Relaxed structures: Cu2HgSnSe4

In Cu2HgSnSe4, one Sn atom in 4 was replaced by Be or B. All runs used one cell of 32 atoms, in which the atoms and the lattice relaxed.

Cu2HgSnSe4 (I-42m), relaxed in LDA (SIESTA):
{"group": "I-42m", "cell": {"a": 5.831, "c": 11.336}, "sites": [["Cu", "4d", 0, 0.5, 0.25], ["Hg", "2a", 0, 0, 0], ["Se", "8i", 0.2463, 0.2463, 0.6433], ["Sn", "2b", 0, 0, 0.5]]}

Be substituting for Sn in Cu2HgSnSe4 (I-42m), 1 in 4, spin-polarized, relaxed in r2SCAN (VASP):
{"group": "I-4m2", "cell": {"a": 8.174, "c": 22.806}, "sites": [["Be", "2b", 0, 0, 0.5], ["Cu", "16j", 0.241, 0.246, 0.6203], ["Hg", "4e", 0, 0, 0.2465], ["Hg", "4f", 0, 0.5, 0.5108], ["Se", "8i", 0, 0.2154, 0.5622], ["Se", "8i", 0, 0.2477, 0.0694], ["Se", "8i", 0, 0.2539, 0.3211], ["Se", "8i", 0, 0.2606, 0.8241], ["Sn", "2a", 0, 0, 0], ["Sn", "2c", 0, 0.5, 0.25], ["Sn", "2d", 0, 0.5, 0.75]]}

Be substituting for Sn in Cu2HgSnSe4 (I-42m), 1 in 4, spin-polarized, relaxed in PBEsol (VASP):
{"group": "I-4m2", "cell": {"a": 8.114, "c": 22.646}, "sites": [["Be", "2b", 0, 0, 0.5], ["Cu", "16j", 0.2409, 0.2465, 0.6205], ["Hg", "4e", 0, 0, 0.2466], ["Hg", "4f", 0, 0.5, 0.5092], ["Se", "8i", 0, 0.216, 0.5622], ["Se", "8i", 0, 0.2497, 0.0704], ["Se", "8i", 0, 0.2517, 0.322], ["Se", "8i", 0, 0.2586, 0.825], ["Sn", "2a", 0, 0, 0], ["Sn", "2c", 0, 0.5, 0.25], ["Sn", "2d", 0, 0.5, 0.75]]}

Be substituting for Sn in Cu2HgSnSe4 (I-42m), 1 in 4, spin-polarized, relaxed in BEEF-vdW (VASP):
{"group": "I-4m2", "cell": {"a": 8.348, "c": 23.269}, "sites": [["Be", "2b", 0, 0, 0.5], ["Cu", "16j", 0.2397, 0.2458, 0.62], ["Hg", "4e", 0, 0, 0.2465], ["Hg", "4f", 0, 0.5, 0.5096], ["Se", "8i", 0, 0.2137, 0.5614], ["Se", "8i", 0, 0.2461, 0.0697], ["Se", "8i", 0, 0.2547, 0.3211], ["Se", "8i", 0, 0.2617, 0.8241], ["Sn", "2a", 0, 0, 0], ["Sn", "2c", 0, 0.5, 0.25], ["Sn", "2d", 0, 0.5, 0.75]]}

B substituting for Sn in Cu2HgSnSe4 (I-42m), 1 in 4, relaxed in r2SCAN (VASP):
{"group": "I-4m2", "cell": {"a": 8.159, "c": 22.604}, "sites": [["B", "2b", 0, 0, 0.5], ["Cu", "16j", 0.238, 0.2404, 0.6193], ["Hg", "4e", 0, 0, 0.2408], ["Hg", "4f", 0, 0.5, 0.5059], ["Se", "8i", 0, 0.2045, 0.5575], ["Se", "8i", 0, 0.2453, 0.0708], ["Se", "8i", 0, 0.2494, 0.3192], ["Se", "8i", 0, 0.2671, 0.8273], ["Sn", "2a", 0, 0, 0], ["Sn", "2c", 0, 0.5, 0.25], ["Sn", "2d", 0, 0.5, 0.75]]}

B substituting for Sn in Cu2HgSnSe4 (I-42m), 1 in 4, relaxed in PBEsol (VASP):
{"group": "I-4m2", "cell": {"a": 8.098, "c": 22.47}, "sites": [["B", "2b", 0, 0, 0.5], ["Cu", "16j", 0.2379, 0.2408, 0.6194], ["Hg", "4e", 0, 0, 0.2409], ["Hg", "4f", 0, 0.5, 0.5051], ["Se", "8i", 0, 0.2053, 0.5577], ["Se", "8i", 0, 0.247, 0.3199], ["Se", "8i", 0, 0.2473, 0.0717], ["Se", "8i", 0, 0.2653, 0.8283], ["Sn", "2a", 0, 0, 0], ["Sn", "2c", 0, 0.5, 0.25], ["Sn", "2d", 0, 0.5, 0.75]]}

B substituting for Sn in Cu2HgSnSe4 (I-42m), 1 in 4, relaxed in BEEF-vdW (VASP):
{"group": "I-4m2", "cell": {"a": 8.35, "c": 22.986}, "sites": [["B", "2b", 0, 0, 0.5], ["Cu", "16j", 0.2378, 0.2396, 0.6192], ["Hg", "4e", 0, 0, 0.2408], ["Hg", "4f", 0, 0.5, 0.505], ["Se", "8i", 0, 0.2021, 0.557], ["Se", "8i", 0, 0.2438, 0.071], ["Se", "8i", 0, 0.2503, 0.3192], ["Se", "8i", 0, 0.2681, 0.8275], ["Sn", "2a", 0, 0, 0], ["Sn", "2c", 0, 0.5, 0.25], ["Sn", "2d", 0, 0.5, 0.75]]}

B substituting for Sn in Cu2HgSnSe4 (I-42m), 1 in 4, relaxed in LDA (SIESTA):
{"group": "I-4m2", "cell": {"a": 8.094, "c": 22.353}, "sites": [["B", "2b", 0, 0, 0.5], ["Cu", "16j", 0.2377, 0.2406, 0.6192], ["Hg", "4e", 0, 0, 0.24], ["Hg", "4f", 0, 0.5, 0.5067], ["Se", "8i", 0, 0.2056, 0.5576], ["Se", "8i", 0, 0.2444, 0.3195], ["Se", "8i", 0, 0.2507, 0.0713], ["Se", "8i", 0, 0.2641, 0.8289], ["Sn", "2a", 0, 0, 0], ["Sn", "2c", 0, 0.5, 0.25], ["Sn", "2d", 0, 0.5, 0.75]]}
